Relaxed structures: Ga2InN3

A uniaxial stress strained Ga2InN3 along [11-20]. Positive strain is tensile. Indices refer to the conventional cell of the ordered crystal (P-3m1). The atoms and the rest of the lattice relaxed, so that the only stress is the imposed one.

Ga2InN3 (P-3m1), -2% uniaxial strain along [11-20], relaxed in PBE (VASP):
{"group": "C2/m", "cell": {"a": 5.468, "b": 3.063, "c": 7.71, "beta": 90.8}, "sites": [["Ga", "4i", 0.1653, 0.5, 0.6588], ["In", "2a", 0, 0, 0], ["N", "2c", 0, 0, 0.5], ["N", "4i", 0.1755, 0.5, 0.187]]}

Ga2InN3 (P-3m1), -1% uniaxial strain along [11-20], relaxed in PBE (VASP):
{"group": "C2/m", "cell": {"a": 5.438, "b": 3.094, "c": 7.7, "beta": 90.39}, "sites": [["Ga", "4i", 0.1658, 0.5, 0.6588], ["In", "2a", 0, 0, 0], ["N", "2c", 0, 0, 0.5], ["N", "4i", 0.1707, 0.5, 0.1871]]}

Ga2InN3 (P-3m1), +1% uniaxial strain along [11-20], relaxed in PBE (VASP):
{"group": "C2/m", "cell": {"a": 5.392, "b": 3.157, "c": 7.684, "beta": 90.39}, "sites": [["Ga", "4i", 0.1678, 0.5, 0.3411], ["In", "2a", 0, 0, 0], ["N", "2c", 0, 0, 0.5], ["N", "4i", 0.1631, 0.5, 0.8131]]}

Ga2InN3 (P-3m1), +2% uniaxial strain along [11-20], relaxed in PBE (VASP):
{"group": "C2/m", "cell": {"a": 5.371, "b": 3.188, "c": 7.677, "beta": 90.77}, "sites": [["Ga", "4i", 0.1691, 0.5, 0.3411], ["In", "2a", 0, 0, 0], ["N", "2c", 0, 0, 0.5], ["N", "4i", 0.1594, 0.5, 0.8133]]}

Ga2InN3 (P-3m1), +2% uniaxial strain along [11-20], other dimensions held, relaxed in PBE (VASP):
{"group": "C2/m", "cell": {"a": 5.414, "b": 3.188, "c": 7.692, "beta": 90.0}, "sites": [["Ga", "4i", 0.1678, 0.5, 0.341], ["In", "2a", 0, 0, 0], ["N", "2c", 0, 0, 0.5], ["N", "4i", 0.1611, 0.5, 0.8133]]}
